Relaxed structures: Ba2GeO4

In Ba2GeO4, one Ba atom in 10 was replaced by Na or Y. All runs used one cell of 35 atoms, in which the atoms and the lattice relaxed.

Na substituting for Ba in Ba2GeO4 (I4/mmm), 1 in 10, spin-polarized, relaxed in r2SCAN:
{"group": "I4", "cell": {"a": 8.89, "c": 13.01}, "sites": [["Ba", "2a", 0, 0, 0.7568], ["Ba", "8c", 0.0974, 0.7044, 0.2547], ["Ba", "8c", 0.1044, 0.6979, 0.5448], ["Ge", "2a", 0, 0, 0.4028], ["Ge", "8c", 0.0979, 0.7033, 0.9015], ["Na", "2a", 0, 0, 0.019], ["O", "2a", 0, 0, 0.2608], ["O", "2a", 0, 0, 0.5455], ["O", "4b", 0, 0.5, 0.3999], ["O", "8c", 0.0989, 0.6999, 0.0436], ["O", "8c", 0.0999, 0.7, 0.7579], ["O", "8c", 0.1003, 0.2002, 0.4019], ["O", "8c", 0.1003, 0.1998, 0.8994]]}

Na substituting for Ba in Ba2GeO4 (I4/mmm), 1 in 10, spin-polarized, relaxed in PBEsol:
{"group": "I4", "cell": {"a": 8.864, "c": 12.868}, "sites": [["Ba", "2a", 0, 0, 0.7574], ["Ba", "8c", 0.0976, 0.7042, 0.2546], ["Ba", "8c", 0.104, 0.6982, 0.5447], ["Ge", "2a", 0, 0, 0.4022], ["Ge", "8c", 0.0981, 0.7029, 0.9015], ["Na", "2a", 0, 0, 0.0241], ["O", "2a", 0, 0, 0.2579], ["O", "2a", 0, 0, 0.5473], ["O", "4b", 0, 0.5, 0.3995], ["O", "8c", 0.0992, 0.6987, 0.0458], ["O", "8c", 0.1, 0.7001, 0.7555], ["O", "8c", 0.1, 0.2003, 0.4016], ["O", "8c", 0.1007, 0.2004, 0.8993]]}

Y substituting for Ba in Ba2GeO4 (I4/mmm), 1 in 10, relaxed in r2SCAN:
{"group": "I4", "cell": {"a": 8.856, "c": 13.234}, "sites": [["Ba", "2a", 0, 0, 0.7475], ["Ba", "8c", 0.098, 0.7057, 0.2565], ["Ba", "8c", 0.1071, 0.6964, 0.5456], ["Ge", "2a", 0, 0, 0.405], ["Ge", "8c", 0.0991, 0.7007, 0.8984], ["O", "2a", 0, 0, 0.2608], ["O", "2a", 0, 0, 0.5477], ["O", "4b", 0, 0.5, 0.4082], ["O", "8c", 0.089, 0.7337, 0.0458], ["O", "8c", 0.095, 0.1908, 0.8965], ["O", "8c", 0.0989, 0.6948, 0.7543], ["O", "8c", 0.1039, 0.2044, 0.4061], ["Y", "2a", 0, 0, 0.0101]]}

Y substituting for Ba in Ba2GeO4 (I4/mmm), 1 in 10, relaxed in PBEsol:
{"group": "I4", "cell": {"a": 8.826, "c": 13.075}, "sites": [["Ba", "2a", 0, 0, 0.7477], ["Ba", "8c", 0.098, 0.7057, 0.2562], ["Ba", "8c", 0.108, 0.697, 0.5457], ["Ge", "2a", 0, 0, 0.4043], ["Ge", "8c", 0.0989, 0.7006, 0.8983], ["O", "2a", 0, 0, 0.2565], ["O", "2a", 0, 0, 0.5496], ["O", "4b", 0, 0.5, 0.4088], ["O", "8c", 0.0889, 0.7346, 0.0483], ["O", "8c", 0.0951, 0.1904, 0.8968], ["O", "8c", 0.0986, 0.6945, 0.7518], ["O", "8c", 0.1031, 0.2039, 0.4057], ["Y", "2a", 0, 0, 0.013]]}
